Computed properties of In4AlP3SbAs (Cc)

In4AlP3SbAs was built from In4AlP3As2 (Imm2; itself made from InP by substitution) by replacing 50% of the As by Sb in an ordered pattern, then rearranging the Sb and As atoms into a pattern of space group P1.

How was it computed?
Structure relaxed by HSE06 in the program VASP. Relaxed separately: r2SCAN (VASP).

Computing times, on virtual CPUs of a shared AMD EPYC server
Method | k-points | One run
HSE06 (VASP) | 2×2×1 | 4.9 min on 12 CPUs
r2SCAN (VASP) | 3×4×2 | 3.9 min on 8 CPUs
r2SCANh (VASP) | 2×2×1 | 3.3 min on 12 CPUs
One run is the wall time to compute the 20-atom cell from scratch, at fixed geometry with those k-points, plus any analysis of its bands, orbitals and charges, which differs between methods. Semilocal runs correct the energies, forces and stresses of HSE06 (VASP) for a coarse k-mesh, and a single run's time leaves them out.

Spin-orbit coupling is left out of the properties listed below, though the crystal holds Sb. The formation energy's elemental references include orthorhombic P. The HSE06 k-mesh is coarse, which can put its gap about 0.1 eV off.

Where are the atoms?
The crystal is monoclinic, Cc (No. 9), with a = 7.318 Å, b = 21.165 Å, c = 7.318 Å, β = 109.7°. Its sites are Al 4a (0.256, 0.2556, 0.494); P 4a (0.128, 0.4513, 0.121), 4a (0.128, 0.0517, 0.122), 4a (0.110, 0.2510, 0.140); Sb 4a (0.130, 0.1538, 0.620); As 4a (0.131, 0.6520, 0.120); In 4a (0.229, 0.6522, 0.500), 4a (0.251, 0.1546, 0.021), 4a (0.255, 0.4517, 0.495), 4a (0.258, 0.0433, 0.491).

What does the calculation predict?
Band gap (eV): HSE06 gives 1.17, r2SCAN gives 0.82
Formation energy (eV/atom): HSE06 gives −0.339, r2SCAN gives −0.365
Volume per atom (Å³): HSE06 gives 26.68, r2SCAN gives 26.77

In HSE06 the gap is direct in this ordered cell; the valence edge is mainly Sb p, P p and As p; the conduction edge is mainly In s and P s. Local-orbital LDA in the program PySCF disagrees on the band gap, giving 0.19 eV. vdW-DF2 typically makes a semiconductor's gap 1.0 eV too narrow. VdW-DF2 in the program VASP disagrees on the band gap, giving 0.21 eV. The tight-binding model GFN1-xTB has no result, as it failed a test of convergence.

What is known of its stability?
At 0 K, the machine-learned potential PET-MAD-S 1.6 finds no imaginary vibration in a supercell of 80 atoms.